Relaxed structures: ZnV2O6

Biaxial strain was applied to ZnV2O6 in the (100) plane. Positive strain is tensile. Indices refer to the conventional cell of the ordered crystal (C2/m). The atoms and the rest of the lattice relaxed, so that the only stress is the imposed one.

ZnV2O6 (C2/m), unstable to distortion according to a learned potential, relaxed in PBE (GPAW) (doubtful: this method may have relaxed the cell to another structure than the given one):
{"group": "C2/m", "cell": {"a": 9.869, "b": 3.569, "c": 6.968, "beta": 99.08}, "sites": [["O", "4i", 0.099, 0, 0.7764], ["O", "4i", 0.1227, 0.5, 0.1263], ["O", "4i", 0.2404, 0, 0.3934], ["V", "4i", 0.2454, 0, 0.6884], ["Zn", "2a", 0, 0, 0]]}

ZnV2O6 (C2/m), +0.8% biaxial strain in the (100) plane, relaxed in PBE (GPAW) (doubtful: this method may have relaxed the cell to another structure than the given one):
{"group": "C2/m", "cell": {"a": 9.825, "b": 3.597, "c": 7.024, "beta": 99.23}, "sites": [["O", "4i", 0.0999, 0, 0.7792], ["O", "4i", 0.1211, 0.5, 0.1317], ["O", "4i", 0.245, 0, 0.3949], ["V", "4i", 0.2449, 0, 0.6866], ["Zn", "2a", 0, 0, 0]]}

ZnV2O6 (C2/m), +1.6% biaxial strain in the (100) plane, relaxed in PBE (GPAW) (doubtful: this method may have relaxed the cell to another structure than the given one):
{"group": "C2/m", "cell": {"a": 9.763, "b": 3.626, "c": 7.08, "beta": 99.33}, "sites": [["O", "4i", 0.1, 0, 0.7807], ["O", "4i", 0.12, 0.5, 0.1361], ["O", "4i", 0.2482, 0, 0.3962], ["V", "4i", 0.2444, 0, 0.6848], ["Zn", "2a", 0, 0, 0]]}

ZnV2O6 (C2/m), +2.4% biaxial strain in the (100) plane, relaxed in PBE (GPAW) (doubtful: this method may have relaxed the cell to another structure than the given one):
{"group": "C2/m", "cell": {"a": 9.701, "b": 3.655, "c": 7.135, "beta": 99.23}, "sites": [["O", "4i", 0.1006, 0, 0.7823], ["O", "4i", 0.1186, 0.5, 0.1403], ["O", "4i", 0.2499, 0, 0.3971], ["V", "4i", 0.2446, 0, 0.6832], ["Zn", "2a", 0, 0, 0]]}

ZnV2O6 (C2/m), +2.4% biaxial strain in the (100) plane, other dimensions held, relaxed in PBE (GPAW) (doubtful: this method may have relaxed the cell to another structure than the given one):
{"group": "C2/m", "cell": {"a": 9.877, "b": 3.655, "c": 7.135, "beta": 99.25}, "sites": [["O", "4i", 0.1077, 0, 0.79], ["O", "4i", 0.1156, 0.5, 0.1446], ["O", "4i", 0.2494, 0.5, 0.6027], ["V", "4i", 0.2463, 0, 0.6843], ["Zn", "2a", 0, 0, 0]]}
